Relaxed structures: In3GaP4

A uniaxial stress strained In3GaP4 along [1-100]. Positive strain is tensile. The atoms and the rest of the lattice relaxed, so that the only stress is the imposed one.

In3GaP4 (P3m1), -1% uniaxial strain along [1-100], relaxed in r2SCAN (VASP):
{"group": "Cm", "cell": {"a": 7.006, "b": 4.1, "c": 26.999, "beta": 90.0}, "sites": [["Ga", "2a", 0.0011, 0, 0.3804], ["Ga", "2a", 0.3333, 0, 0.4957], ["In", "2a", 0, 0, 0.1303], ["In", "2a", 0.0001, 0, 0.6172], ["In", "2a", 0.3329, 0, 0.002], ["In", "2a", 0.3329, 0, 0.7455], ["In", "2a", 0.3331, 0, 0.2586], ["In", "2a", 0.4999, 0.5, 0.8738], ["P", "2a", 0.3351, 0, 0.8399], ["P", "2a", 0.3351, 0, 0.0964], ["P", "2a", 0.3352, 0, 0.3536], ["P", "2a", 0.3353, 0, 0.5834], ["P", "2a", 0.4977, 0.5, 0.9682], ["P", "2a", 0.4978, 0.5, 0.7117], ["P", "2a", 0.4979, 0.5, 0.2247], ["P", "2a", 0.4991, 0.5, 0.4687]]}

In3GaP4 (P3m1), -1% uniaxial strain along [1-100], relaxed in PBEsol (Quantum ESPRESSO):
{"group": "Cm", "cell": {"a": 6.978, "b": 4.08, "c": 26.861, "beta": 90.0}, "sites": [["Ga", "2a", 0.0008, 0, 0.3801], ["Ga", "2a", 0.3329, 0, 0.4954], ["In", "2a", 0.0001, 0, 0.6173], ["In", "2a", 0.0002, 0, 0.8739], ["In", "2a", 0.0002, 0, 0.1303], ["In", "2a", 0.333, 0, 0.7456], ["In", "2a", 0.3331, 0, 0.2586], ["In", "2a", 0.3331, 0, 0.0021], ["P", "2a", 0.335, 0, 0.3535], ["P", "2a", 0.3352, 0, 0.5834], ["P", "2a", 0.3353, 0, 0.84], ["P", "2a", 0.3353, 0, 0.0965], ["P", "2a", 0.4979, 0.5, 0.7117], ["P", "2a", 0.498, 0.5, 0.2247], ["P", "2a", 0.498, 0.5, 0.9683], ["P", "2a", 0.4987, 0.5, 0.4687]]}

In3GaP4 (P3m1), +1% uniaxial strain along [1-100], relaxed in r2SCAN (VASP):
{"group": "Cm", "cell": {"a": 7.148, "b": 4.071, "c": 26.915, "beta": 90.0}, "sites": [["Ga", "2a", 0.0008, 0, 0.3803], ["Ga", "2a", 0.1661, 0.5, 0.4957], ["In", "2a", 0.0001, 0, 0.6171], ["In", "2a", 0.0002, 0, 0.13], ["In", "2a", 0.0002, 0, 0.8735], ["In", "2a", 0.1664, 0.5, 0.2582], ["In", "2a", 0.1664, 0.5, 0.7453], ["In", "2a", 0.1665, 0.5, 0.0018], ["P", "2a", 0.1681, 0.5, 0.3536], ["P", "2a", 0.1685, 0.5, 0.5838], ["P", "2a", 0.1686, 0.5, 0.0966], ["P", "2a", 0.1686, 0.5, 0.8402], ["P", "2a", 0.498, 0.5, 0.2248], ["P", "2a", 0.498, 0.5, 0.712], ["P", "2a", 0.4981, 0.5, 0.9684], ["P", "2a", 0.4987, 0.5, 0.4689]]}

In3GaP4 (P3m1), +1% uniaxial strain along [1-100], relaxed in PBEsol (Quantum ESPRESSO):
{"group": "Cm", "cell": {"a": 7.119, "b": 4.052, "c": 26.777, "beta": 90.0}, "sites": [["Ga", "2a", 0.0009, 0, 0.3801], ["Ga", "2a", 0.1662, 0.5, 0.4954], ["In", "2a", 0, 0, 0.6172], ["In", "2a", 0.0002, 0, 0.8736], ["In", "2a", 0.0002, 0, 0.13], ["In", "2a", 0.1663, 0.5, 0.7454], ["In", "2a", 0.1664, 0.5, 0.2582], ["In", "2a", 0.1664, 0.5, 0.0018], ["P", "2a", 0.1684, 0.5, 0.3536], ["P", "2a", 0.1686, 0.5, 0.5838], ["P", "2a", 0.1688, 0.5, 0.8402], ["P", "2a", 0.1688, 0.5, 0.0966], ["P", "2a", 0.4978, 0.5, 0.712], ["P", "2a", 0.4978, 0.5, 0.2248], ["P", "2a", 0.4979, 0.5, 0.9684], ["P", "2a", 0.4986, 0.5, 0.4689]]}

In3GaP4 (P3m1), +2% uniaxial strain along [1-100], relaxed in r2SCAN (VASP):
{"group": "Cm", "cell": {"a": 7.219, "b": 4.058, "c": 26.869, "beta": 90.0}, "sites": [["Ga", "2a", 0.0015, 0, 0.3802], ["Ga", "2a", 0.1652, 0.5, 0.4957], ["In", "2a", 0.0004, 0, 0.1298], ["In", "2a", 0.0005, 0, 0.8734], ["In", "2a", 0.1662, 0.5, 0.2581], ["In", "2a", 0.1663, 0.5, 0.7453], ["In", "2a", 0.1666, 0.5, 0.0016], ["In", "2a", 0.5, 0.5, 0.6171], ["P", "2a", 0.1693, 0.5, 0.3536], ["P", "2a", 0.17, 0.5, 0.5839], ["P", "2a", 0.1705, 0.5, 0.0967], ["P", "2a", 0.1705, 0.5, 0.8403], ["P", "2a", 0.4962, 0.5, 0.2248], ["P", "2a", 0.4963, 0.5, 0.7121], ["P", "2a", 0.4965, 0.5, 0.9685], ["P", "2a", 0.4973, 0.5, 0.4689]]}

In3GaP4 (P3m1), +2% uniaxial strain along [1-100], relaxed in PBEsol (Quantum ESPRESSO):
{"group": "Cm", "cell": {"a": 7.189, "b": 4.038, "c": 26.725, "beta": 90.0}, "sites": [["Ga", "2a", 0.0019, 0, 0.3799], ["Ga", "2a", 0.1654, 0.5, 0.4954], ["In", "2a", 0.0001, 0, 0.6171], ["In", "2a", 0.0004, 0, 0.8735], ["In", "2a", 0.0004, 0, 0.1298], ["In", "2a", 0.166, 0.5, 0.7453], ["In", "2a", 0.1662, 0.5, 0.2581], ["In", "2a", 0.1662, 0.5, 0.0017], ["P", "2a", 0.1701, 0.5, 0.3536], ["P", "2a", 0.1702, 0.5, 0.584], ["P", "2a", 0.1706, 0.5, 0.8404], ["P", "2a", 0.1706, 0.5, 0.0967], ["P", "2a", 0.4958, 0.5, 0.7122], ["P", "2a", 0.496, 0.5, 0.2248], ["P", "2a", 0.496, 0.5, 0.9685], ["P", "2a", 0.4972, 0.5, 0.4689]]}

In3GaP4 (P3m1), +2% uniaxial strain along [1-100], other dimensions held, relaxed in r2SCAN (VASP):
{"group": "Cm", "cell": {"a": 7.219, "b": 4.086, "c": 26.955, "beta": 90.0}, "sites": [["Ga", "2a", 0.0008, 0, 0.6197], ["Ga", "2a", 0.1651, 0.5, 0.5042], ["In", "2a", 0.0005, 0, 0.8703], ["In", "2a", 0.0006, 0, 0.1266], ["In", "2a", 0.1664, 0.5, 0.742], ["In", "2a", 0.1666, 0.5, 0.2547], ["In", "2a", 0.1668, 0.5, 0.9984], ["In", "2a", 0.4999, 0.5, 0.3829], ["P", "2a", 0.1683, 0.5, 0.6464], ["P", "2a", 0.169, 0.5, 0.416], ["P", "2a", 0.1696, 0.5, 0.9034], ["P", "2a", 0.1697, 0.5, 0.1597], ["P", "2a", 0.4973, 0.5, 0.7752], ["P", "2a", 0.4974, 0.5, 0.2878], ["P", "2a", 0.4976, 0.5, 0.531], ["P", "2a", 0.4977, 0.5, 0.0315]]}

In3GaP4 (P3m1), +2% uniaxial strain along [1-100], other dimensions held, relaxed in PBEsol (Quantum ESPRESSO):
{"group": "Cm", "cell": {"a": 7.189, "b": 4.069, "c": 26.811, "beta": 90.0}, "sites": [["Ga", "2a", 0.0014, 0, 0.62], ["Ga", "2a", 0.1659, 0.5, 0.5045], ["In", "2a", 0.0002, 0, 0.1265], ["In", "2a", 0.0003, 0, 0.8703], ["In", "2a", 0.1662, 0.5, 0.2547], ["In", "2a", 0.1663, 0.5, 0.7421], ["In", "2a", 0.1664, 0.5, 0.9984], ["In", "2a", 0.5, 0.5, 0.3828], ["P", "2a", 0.1691, 0.5, 0.6464], ["P", "2a", 0.1692, 0.5, 0.4159], ["P", "2a", 0.1694, 0.5, 0.1596], ["P", "2a", 0.1694, 0.5, 0.9033], ["P", "2a", 0.497, 0.5, 0.2878], ["P", "2a", 0.4971, 0.5, 0.7752], ["P", "2a", 0.4972, 0.5, 0.0314], ["P", "2a", 0.4982, 0.5, 0.531]]}
